Hexagonal NbReSe4 from first principles

NbReSe4 was derived from MoReTe4 (P-6m2; itself made from MoS2 by substitution) by replacing Te by Se, then replacing Mo by Nb.

GPAW relaxed the cell in PBE+D3(BJ), with GPAW's PBE PAW data sets, plane waves to 550 eV, Gaussian smearing of 0.1 eV, D3(BJ) dispersion.

Computing times, on virtual CPUs of a shared server
Method | k-points | One run
PBE+D3(BJ) (GPAW) | 13×13×3 | 98 s on 2 CPUs
One run is the wall time to compute the 6-atom cell from scratch, at fixed geometry with those k-points, plus any analysis of its bands, orbitals and charges, which differs between methods.

A machine-learned potential finds that this structure, once disturbed, distorts and gains at least 26 meV per atom. The density of states is a broadened average over interpolated bands, and can be 20% or more from the value at the Fermi level itself.

Formation energy (eV/atom): PBE+D3(BJ) gives −0.507
Volume per atom (Å³): PBE+D3(BJ) gives 20.08
Density of states at E_F (states/eV per atom): PBE+D3(BJ) gives 0.75

It has no band gap in PBE+D3(BJ), and the states at the Fermi level are mainly Re d and Nb d.

Hexagonal, P-6m2 (No. 187), with a = 3.374 Å, c = 12.222 Å
Nb 1e (2/3, 1/3, 0)
Se 2i (2/3, 1/3, 0.3692), 2h (1/3, 2/3, 0.1385)
Re 1d (1/3, 2/3, 1/2)